Relaxed structures: Pd2BiO4

In Pd2BiO4, one Pd atom in 8 (site 3 of 4) was replaced by Pt or Pb. All runs used one cell of 28 atoms, in which the atoms and the lattice relaxed.

Pt substituting for Pd (site 3 of 4) in Pd2BiO4 (P-1), 1 in 8, relaxed in r2SCAN:
28
Lattice="3.4533 5.682 -0.005 2.9259 -2.5469 -5.5824 -5.0335 3.1351 -5.5589" pbc="T T T"
O 0.001 3.105 -9.171
Pd 1.009 4.703 -8.36
Bi 3.555 2.765 -7.554
O -1.435 0.618 -7.544
Bi -2.156 2.763 -7.523
O 1.58 1.793 -6.934
O -0.671 7.474 -6.943
O 2.036 -1.233 -6.838
O -0.222 4.452 -6.838
Pd -1.05 0.294 -5.565
Pt 1.799 0.294 -5.578
Pd 0.669 3.144 -5.572
O -3.205 3.998 -5.619
O 2.493 4.002 -5.623
Pd -0.454 5.976 -5.569
Pd -1.576 8.808 -5.565
O -1.156 2.272 -5.513
O 4.56 2.268 -5.537
O 1.563 1.821 -4.317
O -0.686 7.5 -4.299
O 2.019 -1.205 -4.222
O -0.236 4.478 -4.194
Bi -2.205 3.507 -3.609
Bi 3.497 3.505 -3.606
O 2.766 5.648 -3.583
Pd 0.336 1.568 -2.787
O 1.36 3.169 -1.995
Pd 1.723 2.841 -0.008

Pt substituting for Pd (site 3 of 4) in Pd2BiO4 (P-1), 1 in 8, relaxed in PBEsol:
28
Lattice="3.4102 5.6685 -0.0074 2.9007 -2.5454 -5.5449 -4.9775 3.1342 -5.5154" pbc="T T T"
O -0.019 3.112 -9.097
Pd 1 4.693 -8.301
O -1.391 0.605 -7.497
Bi -2.127 2.79 -7.495
Bi 3.518 2.786 -7.53
O 1.553 1.778 -6.887
O -0.676 7.448 -6.892
O 2.002 -1.228 -6.796
O -0.236 4.45 -6.793
Pd 4.6 0.289 -5.552
O -3.165 4.003 -5.582
O 2.474 4 -5.592
Pd -1.032 0.294 -5.526
Pt 1.784 0.292 -5.539
O -1.145 2.26 -5.468
O 4.504 2.251 -5.494
Pd 0.663 3.139 -5.533
Pd -0.45 5.966 -5.528
Pd -1.564 8.793 -5.524
O 1.566 1.812 -4.283
O -0.665 7.481 -4.263
O 2.015 -1.194 -4.191
O -0.225 4.483 -4.165
Bi -2.184 3.473 -3.555
Bi 3.459 3.466 -3.556
O 2.715 5.65 -3.556
Pd 0.333 1.564 -2.767
O 1.362 3.148 -1.986

Pt substituting for Pd (site 3 of 4) in Pd2BiO4 (P-1), 1 in 8, relaxed in HSE06:
28
Lattice="3.5574 5.6191 -0.0308 2.9121 -2.4314 -5.5668 -5.1605 3.1107 -5.6762" pbc="T T T"
O -0.011 3.168 -9.307
Pd 0.982 4.724 -8.455
O -1.583 0.661 -7.573
Bi -2.259 2.742 -7.556
Bi 3.568 2.779 -7.527
O -0.712 7.462 -7.026
O 1.544 1.88 -6.934
O -0.202 4.411 -6.919
O 2.065 -1.176 -6.842
O -3.338 3.938 -5.711
O 2.459 3.984 -5.661
Pd -0.474 5.94 -5.672
Pd -1.596 8.722 -5.709
Pt 1.783 0.359 -5.602
O -1.168 2.322 -5.602
O 4.665 2.353 -5.574
Pd 0.647 3.157 -5.635
Pd 2.428 5.961 -5.645
O 1.501 1.894 -4.362
O -0.746 7.468 -4.425
O 2.023 -1.163 -4.27
O -0.237 4.417 -4.318
Bi -2.248 3.518 -3.757
Bi 3.556 3.558 -3.707
O 2.865 5.636 -3.674
Pd 0.327 1.575 -2.818
O 1.347 3.132 -1.994
Pd 1.784 2.808 -0.023

Pb substituting for Pd (site 3 of 4) in Pd2BiO4 (P-1), 1 in 8, relaxed in r2SCAN:
28
Lattice="3.4065 5.7992 -0.0769 2.8907 -2.5313 -5.6602 -5.0734 3.338 -5.7913" pbc="T T T"
Pd -0.531 3.668 -11.446
O -0.083 3.362 -9.491
Pd 0.918 4.954 -8.646
O -1.488 0.747 -7.724
Bi -2.228 2.853 -7.735
Bi 3.498 2.924 -7.708
O 1.404 2.251 -7.262
O -0.78 7.739 -7.177
O -0.299 4.689 -7.109
O 2.463 4.247 -5.882
Pd -1.04 0.442 -5.77
Pd 0.592 3.424 -5.811
O -3.282 4.184 -5.824
Pd -0.527 6.22 -5.816
Pd -1.647 9.016 -5.821
Pb 1.751 0.386 -5.712
O -1.18 2.456 -5.731
O 4.446 2.324 -5.619
O -0.275 4.701 -4.455
O -0.756 7.751 -4.524
O 1.436 2.327 -4.373
O 2.099 -1.479 -4.162
O 2.881 5.872 -3.923
Bi 3.411 3.647 -3.794
Bi -2.233 3.788 -3.82
Pd 0.306 1.651 -2.882
O 1.138 3.23 -1.918
O -0.824 0.976 -1.391

Pb substituting for Pd (site 3 of 4) in Pd2BiO4 (P-1), 1 in 8, relaxed in PBEsol:
28
Lattice="3.3732 5.7621 -0.0782 2.8762 -2.5215 -5.6265 -5.0258 3.3198 -5.7432" pbc="T T T"
Pd -0.508 3.645 -11.369
O -0.1 3.35 -9.414
Pd 0.918 4.92 -8.586
O -1.438 0.728 -7.68
Bi -2.194 2.868 -7.703
Bi 3.472 2.921 -7.698
O 1.387 2.206 -7.224
O -0.299 4.658 -7.059
O -0.783 7.679 -7.131
Pd 0.593 3.392 -5.769
O -3.238 4.17 -5.79
O 2.448 4.219 -5.845
Pd -0.52 6.181 -5.773
Pd -1.634 8.97 -5.777
Pd -1.03 0.434 -5.725
Pb 1.744 0.379 -5.675
O -1.176 2.43 -5.677
O 4.413 2.302 -5.584
O -0.742 7.704 -4.486
O -0.258 4.684 -4.414
O 1.436 2.292 -4.342
O 2.101 -1.447 -4.126
O 2.799 5.846 -3.873
Bi -2.22 3.732 -3.764
Bi 3.389 3.6 -3.73
Pd 0.306 1.64 -2.862
O 1.186 3.196 -1.929
O -0.825 0.989 -1.382

Pb substituting for Pd (site 3 of 4) in Pd2BiO4 (P-1), 1 in 8, relaxed in HSE06:
28
Lattice="3.4254 5.7775 -0.0947 2.88 -2.4885 -5.6457 -5.1324 3.3606 -5.8516" pbc="T T T"
Pd -0.598 3.715 -11.489
O -0.103 3.416 -9.558
Pd 0.88 4.987 -8.694
O -1.563 0.781 -7.735
Bi -2.284 2.845 -7.744
Bi 3.486 2.916 -7.675
O 1.384 2.3 -7.258
O -0.81 7.748 -7.217
O -0.297 4.696 -7.14
O -3.369 4.189 -5.867
O 2.423 4.267 -5.912
Pd -0.56 6.231 -5.871
Pd -1.691 9.007 -5.899
Pd -1.068 0.482 -5.805
O -1.177 2.496 -5.781
Pd 0.57 3.456 -5.843
Pb 1.733 0.418 -5.721
O 4.468 2.346 -5.625
O -0.823 7.766 -4.602
O -0.31 4.715 -4.525
O 1.397 2.391 -4.393
O 2.082 -1.464 -4.183
O -0.489 0.115 -3.914
Bi 3.406 3.698 -3.861
Bi -2.262 3.841 -3.903
Pd 0.293 1.662 -2.898
O 1.075 3.21 -1.882
O -0.811 0.933 -1.403
